Relaxed structures: Ta2W2VC5

Films of Ta2W2VC5 with (110) faces were cut to different thicknesses. Each has the bulk's composition, and bare surfaces. Indices refer to the conventional cell of the ordered crystal (I4/mmm). The in-plane lattice was held at the bulk's, and all atoms relaxed.

The (110) surface of Ta2W2VC5 (I4/mmm), 4.4 Å film, relaxed in r2SCAN:
20
Lattice="11.1098 0.0012 0 -0.8637 4.2936 0 0 0 15.1788" pbc="T T F"
C 0 0 6.451
C 4.253 0.855 6.485
C 8.622 1.734 6.457
C 1.624 2.56 6.457
C 5.994 3.439 6.485
W 2.019 0.406 6.635
Ta 6.448 1.297 6.563
Ta 3.798 2.998 6.563
W 8.227 3.889 6.635
V -0.432 2.147 6.652
V 0 0 8.527
W 8.659 1.742 8.544
W 1.587 2.553 8.544
Ta 4.23 0.851 8.616
Ta 6.016 3.444 8.616
C 2.056 0.413 8.721
C 6.425 1.293 8.694
C -0.432 2.147 8.728
C 3.821 3.002 8.694
C 8.191 3.881 8.721

The (110) surface of Ta2W2VC5 (I4/mmm), 4.4 Å film, relaxed in PBEsol:
20
Lattice="11.0487 0.0001 0 -0.8593 4.272 0 0 0 15.1788" pbc="T T F"
C 0 0 6.5
C 4.226 0.85 6.472
C 8.573 1.725 6.471
C 1.616 2.548 6.471
C 5.963 3.422 6.472
W 2.035 0.409 6.634
Ta 6.401 1.288 6.566
V -0.43 2.136 6.646
Ta 3.788 2.985 6.566
W 8.154 3.863 6.634
V 0 0 8.533
W 8.584 1.727 8.545
W 1.605 2.545 8.545
Ta 4.218 0.849 8.613
Ta 5.971 3.424 8.613
C 2.046 0.412 8.708
C 6.393 1.286 8.706
C -0.43 2.136 8.678
C 3.797 2.986 8.706
C 8.143 3.861 8.708

The (110) surface of Ta2W2VC5 (I4/mmm), 6.5 Å film, relaxed in r2SCAN:
30
Lattice="11.1098 0.0012 0 -0.8637 4.2936 0 0 0 17.3575" pbc="T T F"
C 4.242 0.853 6.38
C 8.64 1.738 6.4
C 1.606 2.557 6.4
C 6.004 3.441 6.38
C 0 0 6.505
Ta 6.48 1.304 6.592
Ta 3.766 2.991 6.592
W 1.995 0.401 6.678
V -0.432 2.147 6.735
W 8.251 3.893 6.678
V 0 0 8.679
C 2.042 0.411 8.679
Ta 4.258 0.856 8.679
C 6.399 1.287 8.679
W 8.53 1.716 8.679
C -0.432 2.147 8.679
W 1.716 2.579 8.679
C 3.847 3.008 8.679
Ta 5.988 3.438 8.679
C 8.204 3.884 8.679
V -0.432 2.147 10.623
W 1.995 0.401 10.68
W 8.251 3.893 10.68
Ta 6.48 1.304 10.765
Ta 3.766 2.991 10.765
C 0 0 10.852
C 4.242 0.853 10.978
C 8.64 1.738 10.957
C 1.606 2.557 10.957
C 6.004 3.441 10.978

The (110) surface of Ta2W2VC5 (I4/mmm), 6.5 Å film, relaxed in PBEsol:
30
Lattice="11.0487 0.0001 0 -0.8593 4.272 0 0 0 17.3575" pbc="T T F"
C 4.216 0.848 6.382
C 8.591 1.728 6.412
C 1.599 2.544 6.412
C 5.974 3.424 6.382
C 0 0 6.51
Ta 6.434 1.294 6.597
Ta 3.756 2.978 6.597
W 2.004 0.403 6.681
V -0.43 2.136 6.74
W 8.185 3.869 6.681
V 0 0 8.679
C 2.039 0.41 8.679
Ta 4.246 0.854 8.679
C 6.38 1.283 8.679
W 8.501 1.71 8.679
C -0.43 2.136 8.679
W 1.688 2.562 8.679
C 3.81 2.989 8.679
Ta 5.944 3.418 8.679
C 8.151 3.862 8.679
V -0.43 2.136 10.618
W 2.004 0.403 10.677
W 8.185 3.869 10.677
C 0 0 10.847
Ta 6.434 1.294 10.76
Ta 3.756 2.978 10.76
C 8.591 1.728 10.945
C 1.599 2.544 10.945
C 4.216 0.848 10.975
C 5.974 3.424 10.975

The (110) surface of Ta2W2VC5 (I4/mmm), 8.7 Å film, relaxed in r2SCAN:
40
Lattice="11.1098 0.0012 0 -0.8637 4.2936 0 0 0 19.5363" pbc="T T F"
C 0 0 6.432
C 4.249 0.855 6.394
C 8.622 1.734 6.396
C 1.624 2.56 6.396
C 5.997 3.44 6.394
W 1.992 0.401 6.647
Ta 6.459 1.299 6.559
Ta 3.787 2.995 6.559
W 8.254 3.894 6.647
V -0.432 2.147 6.68
V 0 0 8.616
C 6.448 1.297 8.613
W 8.635 1.737 8.623
W 1.611 2.558 8.623
C 3.798 2.998 8.613
C 2.06 0.414 8.673
Ta 4.239 0.853 8.73
C -0.432 2.147 8.687
Ta 6.007 3.442 8.73
C 8.186 3.88 8.673
C 0 0 10.849
Ta 6.438 1.295 10.806
Ta 3.808 3 10.806
W 2.042 0.411 10.914
C 4.23 0.851 10.923
C 8.618 1.734 10.863
V -0.432 2.147 10.92
C 1.628 2.561 10.863
C 6.016 3.444 10.923
W 8.204 3.884 10.914
V 0 0 12.857
W 8.686 1.747 12.889
W 1.56 2.547 12.889
Ta 4.219 0.849 12.977
Ta 6.028 3.446 12.977
C 2.056 0.414 13.141
C 6.428 1.293 13.143
C -0.432 2.147 13.105
C 3.818 3.002 13.143
C 8.19 3.881 13.141

The (110) surface of Ta2W2VC5 (I4/mmm), 8.7 Å film, relaxed in PBEsol:
40
Lattice="11.0487 0.0001 0 -0.8593 4.272 0 0 0 19.5363" pbc="T T F"
C 4.224 0.85 6.403
C 8.576 1.725 6.416
C 1.613 2.547 6.416
C 5.966 3.422 6.403
C 0 0 6.484
Ta 6.421 1.292 6.57
Ta 3.769 2.981 6.57
W 2.003 0.403 6.667
V -0.43 2.136 6.707
W 8.187 3.869 6.667
V 0 0 8.646
C 6.406 1.289 8.624
W 8.57 1.724 8.645
W 1.619 2.548 8.645
C 3.784 2.984 8.624
C 2.045 0.411 8.686
Ta 4.219 0.849 8.723
C -0.43 2.136 8.698
Ta 5.971 3.423 8.723
C 8.145 3.861 8.686
C 0 0 10.838
Ta 6.4 1.287 10.813
Ta 3.789 2.985 10.813
W 2.049 0.412 10.891
C 4.213 0.848 10.912
C 8.574 1.725 10.85
V -0.43 2.136 10.891
C 1.615 2.547 10.85
C 5.976 3.425 10.912
W 8.141 3.86 10.891
V 0 0 12.83
W 8.616 1.733 12.87
W 1.573 2.539 12.87
Ta 4.198 0.845 12.967
Ta 5.991 3.428 12.967
C 2.043 0.411 13.121
C 6.395 1.286 13.133
C -0.43 2.136 13.053
C 3.794 2.986 13.133
C 8.146 3.861 13.121
